Orthorhombic Hf3V2W4 from first principles

This crystal was modelled from Nb5W4 (I4/mmm) by replacing Nb by Hf, then replacing 40% of the Hf by V in an ordered pattern.

How was it computed?
The geometry is from r2SCAN (VASP, 500 eV cutoff) under symmetry constraints. Values from PBEsol (VASP) and the machine-learned potential PET-MAD-S 1.6 follow a separate relaxation.

Computing times, on virtual CPUs of a shared Intel Xeon server
Method | k-points | One run
r2SCAN (VASP) | 9×9×9 | not given
r2SCAN (GPAW) | 9×9×9 | 30 min on 8 CPUs
PBEsol (VASP) | 9×9×9 | not given
PET-MAD-S 1.6 | n/a | under 1 s on 1 CPU
One run is the wall time to compute the 9-atom cell from scratch, at fixed geometry with those k-points, plus any analysis of its bands, orbitals and charges, which differs between methods.

The density of states is a broadened average over interpolated bands, and can be 20% or more from the value at the Fermi level itself.

What does the calculation predict?
Method | Formation energy (eV/atom) | Volume per atom (Å³) | Bulk modulus (GPa) | Density of states within 0.4 eV of E_F (states/eV per atom)
r2SCAN | 0.037 | 17.12 | n/a | 0.99
PBEsol | 0.024 | 16.71 | n/a | 1.01
PET-MAD-S 1.6 | −0.009 | 17.16 | 155 | n/a

It has no band gap in r2SCAN, and the states at the Fermi level are mainly W d and V d.

What is known of its stability?
At 0 K, PET-MAD-S 1.6 finds no imaginary vibration in a supercell of 36 atoms. In r2SCAN it is unstable against its elements.

Where are the atoms?
{"space_group": "Immm (No. 71)", "abc_angstrom": [3.213, 9.617, 9.97], "angles": [90, 90, 90], "sites": [["Hf", "2a", 0, 0, 0], ["Hf", "4g", 0, 0.3368, 0], ["V", "4i", 0, 0, 0.308], ["W", "8l", 0, 0.3327, 0.3213]]}